Relaxed structures: Nb5Ag

A uniaxial stress strained Nb5Ag along [100]. Positive strain is tensile. Indices refer to the conventional cell of the ordered crystal (Cmmm). On the cubic axes of the simpler crystal in which Ag and Nb aren't told apart, [100] is of the type <110>. The atoms and the rest of the lattice relaxed, so that the only stress is the imposed one.

Nb5Ag (Cmmm), relaxed in SG4 (VASP):
{"group": "Cmmm", "cell": {"a": 4.625, "b": 13.439, "c": 3.348}, "sites": [["Ag", "2c", 0, 0.5, 0.5], ["Nb", "2a", 0, 0, 0], ["Nb", "4i", 0, 0.3271, 0], ["Nb", "4j", 0, 0.1627, 0.5]]}

Nb5Ag (Cmmm), relaxed in r2SCAN+D3(BJ) (our DFT code):
{"group": "Cmmm", "cell": {"a": 4.65, "b": 13.459, "c": 3.358}, "sites": [["Ag", "2c", 0, 0.5, 0.5], ["Nb", "2a", 0, 0, 0], ["Nb", "4i", 0, 0.3268, 0], ["Nb", "4j", 0, 0.1625, 0.5]]}

Nb5Ag (Cmmm), relaxed in HSEsol (our DFT code):
{"group": "Cmmm", "cell": {"a": 4.658, "b": 13.362, "c": 3.333}, "sites": [["Ag", "2c", 0, 0.5, 0.5], ["Nb", "2a", 0, 0, 0], ["Nb", "4i", 0, 0.3258, 0], ["Nb", "4j", 0, 0.1627, 0.5]]}

Nb5Ag (Cmmm), relaxed in vdW-DF (SIESTA):
{"group": "Cmmm", "cell": {"a": 4.765, "b": 13.78, "c": 3.41}, "sites": [["Ag", "2c", 0, 0.5, 0.5], ["Nb", "2a", 0, 0, 0], ["Nb", "4i", 0, 0.3255, 0], ["Nb", "4j", 0, 0.1633, 0.5]]}

Nb5Ag (Cmmm), -3% uniaxial strain along [100], relaxed in r2SCAN (our DFT code):
{"group": "Cmmm", "cell": {"a": 4.547, "b": 13.65, "c": 3.418}, "sites": [["Ag", "2c", 0, 0.5, 0.5], ["Nb", "2a", 0, 0, 0], ["Nb", "4i", 0, 0.3279, 0], ["Nb", "4j", 0, 0.1619, 0.5]]}

Nb5Ag (Cmmm), -3% uniaxial strain along [100], relaxed in PBEsol (our DFT code):
{"group": "Cmmm", "cell": {"a": 4.492, "b": 13.539, "c": 3.394}, "sites": [["Ag", "2c", 0, 0.5, 0.5], ["Nb", "2a", 0, 0, 0], ["Nb", "4i", 0, 0.3281, 0], ["Nb", "4j", 0, 0.1618, 0.5]]}

Nb5Ag (Cmmm), -3% uniaxial strain along [100], relaxed in r2SCAN+D3(BJ) (our DFT code):
{"group": "Cmmm", "cell": {"a": 4.511, "b": 13.568, "c": 3.402}, "sites": [["Ag", "2c", 0, 0.5, 0.5], ["Nb", "2a", 0, 0, 0], ["Nb", "4i", 0, 0.3281, 0], ["Nb", "4j", 0, 0.1617, 0.5]]}

Nb5Ag (Cmmm), -3% uniaxial strain along [100], relaxed in HSEsol (our DFT code):
{"group": "Cmmm", "cell": {"a": 4.526, "b": 13.444, "c": 3.377}, "sites": [["Ag", "2c", 0, 0.5, 0.5], ["Nb", "2a", 0, 0, 0], ["Nb", "4i", 0, 0.3268, 0], ["Nb", "4j", 0, 0.1618, 0.5]]}

Nb5Ag (Cmmm), -3% uniaxial strain along [100], relaxed in HSE06 (our DFT code):
{"group": "Cmmm", "cell": {"a": 4.632, "b": 13.509, "c": 3.377}, "sites": [["Ag", "2c", 0, 0.5, 0.5], ["Nb", "2a", 0, 0, 0], ["Nb", "4i", 0, 0.326, 0], ["Nb", "4j", 0, 0.1626, 0.5]]}

Nb5Ag (Cmmm), -1.5% uniaxial strain along [100], relaxed in r2SCAN (our DFT code):
{"group": "Cmmm", "cell": {"a": 4.617, "b": 13.593, "c": 3.396}, "sites": [["Ag", "2c", 0, 0.5, 0.5], ["Nb", "2a", 0, 0, 0], ["Nb", "4i", 0, 0.3273, 0], ["Nb", "4j", 0, 0.1623, 0.5]]}

Nb5Ag (Cmmm), -1.5% uniaxial strain along [100], relaxed in PBEsol (our DFT code):
{"group": "Cmmm", "cell": {"a": 4.561, "b": 13.486, "c": 3.372}, "sites": [["Ag", "2c", 0, 0.5, 0.5], ["Nb", "2a", 0, 0, 0], ["Nb", "4i", 0, 0.3275, 0], ["Nb", "4j", 0, 0.1622, 0.5]]}

Nb5Ag (Cmmm), -1.5% uniaxial strain along [100], relaxed in r2SCAN+D3(BJ) (our DFT code):
{"group": "Cmmm", "cell": {"a": 4.58, "b": 13.512, "c": 3.38}, "sites": [["Ag", "2c", 0, 0.5, 0.5], ["Nb", "2a", 0, 0, 0], ["Nb", "4i", 0, 0.3275, 0], ["Nb", "4j", 0, 0.1621, 0.5]]}

Nb5Ag (Cmmm), -1.5% uniaxial strain along [100], relaxed in HSEsol (our DFT code):
{"group": "Cmmm", "cell": {"a": 4.596, "b": 13.398, "c": 3.354}, "sites": [["Ag", "2c", 0, 0.5, 0.5], ["Nb", "2a", 0, 0, 0], ["Nb", "4i", 0, 0.3263, 0], ["Nb", "4j", 0, 0.1623, 0.5]]}

Nb5Ag (Cmmm), -1.5% uniaxial strain along [100], relaxed in HSE06 (our DFT code):
{"group": "Cmmm", "cell": {"a": 4.704, "b": 13.466, "c": 3.351}, "sites": [["Ag", "2c", 0, 0.5, 0.5], ["Nb", "2a", 0, 0, 0], ["Nb", "4i", 0, 0.3251, 0], ["Nb", "4j", 0, 0.1631, 0.5]]}

Nb5Ag (Cmmm), +1.5% uniaxial strain along [100], relaxed in r2SCAN (our DFT code):
{"group": "Cmmm", "cell": {"a": 4.758, "b": 13.488, "c": 3.355}, "sites": [["Ag", "2c", 0, 0.5, 0.5], ["Nb", "2a", 0, 0, 0], ["Nb", "4i", 0, 0.3257, 0], ["Nb", "4j", 0, 0.1632, 0.5]]}

Nb5Ag (Cmmm), +1.5% uniaxial strain along [100], relaxed in PBEsol (our DFT code):
{"group": "Cmmm", "cell": {"a": 4.7, "b": 13.398, "c": 3.328}, "sites": [["Ag", "2c", 0, 0.5, 0.5], ["Nb", "2a", 0, 0, 0], ["Nb", "4i", 0, 0.3262, 0], ["Nb", "4j", 0, 0.163, 0.5]]}

Nb5Ag (Cmmm), +1.5% uniaxial strain along [100], relaxed in r2SCAN+D3(BJ) (our DFT code):
{"group": "Cmmm", "cell": {"a": 4.72, "b": 13.41, "c": 3.339}, "sites": [["Ag", "2c", 0, 0.5, 0.5], ["Nb", "2a", 0, 0, 0], ["Nb", "4i", 0, 0.326, 0], ["Nb", "4j", 0, 0.1629, 0.5]]}

Nb5Ag (Cmmm), +1.5% uniaxial strain along [100], relaxed in HSEsol (our DFT code):
{"group": "Cmmm", "cell": {"a": 4.735, "b": 13.319, "c": 3.302}, "sites": [["Ag", "2c", 0, 0.5, 0.5], ["Nb", "2a", 0, 0, 0], ["Nb", "4i", 0, 0.3242, 0], ["Nb", "4j", 0, 0.1635, 0.5]]}

Nb5Ag (Cmmm), +1.5% uniaxial strain along [100], relaxed in HSE06 (our DFT code):
{"group": "Cmmm", "cell": {"a": 4.847, "b": 13.38, "c": 3.31}, "sites": [["Ag", "2c", 0, 0.5, 0.5], ["Nb", "2a", 0, 0, 0], ["Nb", "4i", 0, 0.3232, 0], ["Nb", "4j", 0, 0.1643, 0.5]]}

Nb5Ag (Cmmm), +3% uniaxial strain along [100], relaxed in r2SCAN (our DFT code):
{"group": "Cmmm", "cell": {"a": 4.828, "b": 13.447, "c": 3.334}, "sites": [["Ag", "2c", 0, 0.5, 0.5], ["Nb", "2a", 0, 0, 0], ["Nb", "4i", 0, 0.3248, 0], ["Nb", "4j", 0, 0.1637, 0.5]]}

Nb5Ag (Cmmm), +3% uniaxial strain along [100], relaxed in PBEsol (our DFT code):
{"group": "Cmmm", "cell": {"a": 4.77, "b": 13.363, "c": 3.308}, "sites": [["Ag", "2c", 0, 0.5, 0.5], ["Nb", "2a", 0, 0, 0], ["Nb", "4i", 0, 0.3255, 0], ["Nb", "4j", 0, 0.1635, 0.5]]}

Nb5Ag (Cmmm), +3% uniaxial strain along [100], relaxed in SG4 (VASP):
{"group": "Cmmm", "cell": {"a": 4.764, "b": 13.366, "c": 3.307}, "sites": [["Ag", "2c", 0, 0.5, 0.5], ["Nb", "2a", 0, 0, 0], ["Nb", "4i", 0, 0.3258, 0], ["Nb", "4j", 0, 0.1635, 0.5]]}

Nb5Ag (Cmmm), +3% uniaxial strain along [100], relaxed in r2SCAN+D3(BJ) (our DFT code):
{"group": "Cmmm", "cell": {"a": 4.79, "b": 13.373, "c": 3.318}, "sites": [["Ag", "2c", 0, 0.5, 0.5], ["Nb", "2a", 0, 0, 0], ["Nb", "4i", 0, 0.3252, 0], ["Nb", "4j", 0, 0.1635, 0.5]]}

Nb5Ag (Cmmm), +3% uniaxial strain along [100], relaxed in HSEsol (our DFT code):
{"group": "Cmmm", "cell": {"a": 4.805, "b": 13.277, "c": 3.287}, "sites": [["Ag", "2c", 0, 0.5, 0.5], ["Nb", "2a", 0, 0, 0], ["Nb", "4i", 0, 0.3237, 0], ["Nb", "4j", 0, 0.1641, 0.5]]}

Nb5Ag (Cmmm), +3% uniaxial strain along [100], relaxed in HSE06 (our DFT code):
{"group": "Cmmm", "cell": {"a": 4.918, "b": 13.336, "c": 3.298}, "sites": [["Ag", "2c", 0, 0.5, 0.5], ["Nb", "2a", 0, 0, 0], ["Nb", "4i", 0, 0.3229, 0], ["Nb", "4j", 0, 0.1648, 0.5]]}

Nb5Ag (Cmmm), +3% uniaxial strain along [100], relaxed in vdW-DF (SIESTA):
{"group": "Cmmm", "cell": {"a": 4.908, "b": 13.698, "c": 3.369}, "sites": [["Ag", "2c", 0, 0.5, 0.5], ["Nb", "2a", 0, 0, 0], ["Nb", "4i", 0, 0.3239, 0], ["Nb", "4j", 0, 0.1641, 0.5]]}

Nb5Ag (Cmmm), +3% uniaxial strain along [100], other dimensions held, relaxed in r2SCAN (our DFT code):
{"group": "Cmmm", "cell": {"a": 4.828, "b": 13.537, "c": 3.374}, "sites": [["Ag", "2c", 0, 0.5, 0.5], ["Nb", "2a", 0, 0, 0], ["Nb", "4i", 0, 0.3249, 0], ["Nb", "4j", 0, 0.1636, 0.5]]}

Nb5Ag (Cmmm), +3% uniaxial strain along [100], other dimensions held, relaxed in PBEsol (our DFT code):
{"group": "Cmmm", "cell": {"a": 4.77, "b": 13.439, "c": 3.348}, "sites": [["Ag", "2c", 0, 0.5, 0.5], ["Nb", "2a", 0, 0, 0], ["Nb", "4i", 0, 0.3255, 0], ["Nb", "4j", 0, 0.1634, 0.5]]}

Nb5Ag (Cmmm), +3% uniaxial strain along [100], other dimensions held, relaxed in r2SCAN+D3(BJ) (our DFT code):
{"group": "Cmmm", "cell": {"a": 4.79, "b": 13.459, "c": 3.358}, "sites": [["Ag", "2c", 0, 0.5, 0.5], ["Nb", "2a", 0, 0, 0], ["Nb", "4i", 0, 0.3252, 0], ["Nb", "4j", 0, 0.1634, 0.5]]}

Nb5Ag (Cmmm), +3% uniaxial strain along [100], other dimensions held, relaxed in HSEsol (our DFT code):
{"group": "Cmmm", "cell": {"a": 4.805, "b": 13.363, "c": 3.329}, "sites": [["Ag", "2c", 0, 0.5, 0.5], ["Nb", "2a", 0, 0, 0], ["Nb", "4i", 0, 0.3235, 0], ["Nb", "4j", 0, 0.164, 0.5]]}

Nb5Ag (Cmmm), +3% uniaxial strain along [100], other dimensions held, relaxed in HSE06 (our DFT code):
{"group": "Cmmm", "cell": {"a": 4.918, "b": 13.422, "c": 3.325}, "sites": [["Ag", "2c", 0, 0.5, 0.5], ["Nb", "2a", 0, 0, 0], ["Nb", "4i", 0, 0.3226, 0], ["Nb", "4j", 0, 0.1648, 0.5]]}
